Relaxed structures: Ni3Cu3Sn2

A uniaxial stress strained Ni3Cu3Sn2 along [001]. Positive strain is tensile. Indices refer to the conventional cell of the ordered crystal (Pm). On the hexagonal axes of the simpler crystal in which Ni and Cu aren't told apart, [001] is of the type <11-20>. The atoms and the rest of the lattice relaxed, so that the only stress is the imposed one.

Ni3Cu3Sn2 (Pm), -1.5% uniaxial strain along [001], relaxed in PBEsol (VASP):
{"group": "Pm", "cell": {"a": 5.242, "b": 4.264, "c": 5.273, "beta": 118.26}, "sites": [["Cu", "1a", 0.8499, 0, 0.1546], ["Cu", "1b", 0.1476, 0.5, 0.3116], ["Cu", "1b", 0.1517, 0.5, 0.8459], ["Ni", "1a", 0.333, 0, 0.1618], ["Ni", "1a", 0.8452, 0, 0.6714], ["Ni", "1b", 0.6671, 0.5, 0.8438], ["Sn", "1a", 0.3442, 0, 0.6682], ["Sn", "1b", 0.6613, 0.5, 0.3427]]}

Ni3Cu3Sn2 (Pm), -0.75% uniaxial strain along [001], relaxed in PBEsol (VASP):
{"group": "Pm", "cell": {"a": 5.272, "b": 4.256, "c": 5.282, "beta": 118.58}, "sites": [["Cu", "1a", 0.1553, 0, 0.8507], ["Cu", "1b", 0.3119, 0.5, 0.148], ["Cu", "1b", 0.8453, 0.5, 0.1509], ["Ni", "1a", 0.1626, 0, 0.3321], ["Ni", "1a", 0.6716, 0, 0.8452], ["Ni", "1b", 0.8428, 0.5, 0.6677], ["Sn", "1a", 0.6696, 0, 0.3446], ["Sn", "1b", 0.3411, 0.5, 0.6608]]}

Ni3Cu3Sn2 (Pm), +0.75% uniaxial strain along [001], relaxed in PBEsol (VASP):
{"group": "Pm", "cell": {"a": 5.27, "b": 4.239, "c": 5.361, "beta": 119.16}, "sites": [["Cu", "1a", 0.1566, 0, 0.8526], ["Cu", "1b", 0.3123, 0.5, 0.1485], ["Cu", "1b", 0.8439, 0.5, 0.1491], ["Ni", "1a", 0.1641, 0, 0.3304], ["Ni", "1a", 0.6721, 0, 0.8453], ["Ni", "1b", 0.8408, 0.5, 0.6689], ["Sn", "1a", 0.6723, 0, 0.3456], ["Sn", "1b", 0.3379, 0.5, 0.6596]]}

Ni3Cu3Sn2 (Pm), +1.5% uniaxial strain along [001], relaxed in PBEsol (VASP):
{"group": "Pm", "cell": {"a": 5.269, "b": 4.23, "c": 5.382, "beta": 119.06}, "sites": [["Cu", "1a", 0.6965, 0, 0.8538], ["Cu", "1b", 0.3048, 0.5, 0.148], ["Cu", "1b", 0.8364, 0.5, 0.1488], ["Ni", "1a", 0.1647, 0, 0.3296], ["Ni", "1a", 0.1729, 0, 0.8453], ["Ni", "1b", 0.8296, 0.5, 0.6694], ["Sn", "1a", 0.6723, 0, 0.3461], ["Sn", "1b", 0.3227, 0.5, 0.659]]}

Ni3Cu3Sn2 (Pm), +1.5% uniaxial strain along [001], other dimensions held, relaxed in PBEsol (VASP):
{"group": "Pm", "cell": {"a": 5.29, "b": 4.248, "c": 5.401, "beta": 119.23}, "sites": [["Cu", "1a", 0.1565, 0, 0.8536], ["Cu", "1b", 0.312, 0.5, 0.1484], ["Cu", "1b", 0.8439, 0.5, 0.1482], ["Ni", "1a", 0.1646, 0, 0.33], ["Ni", "1a", 0.6721, 0, 0.8453], ["Ni", "1b", 0.8406, 0.5, 0.6693], ["Sn", "1a", 0.6732, 0, 0.346], ["Sn", "1b", 0.3372, 0.5, 0.6592]]}
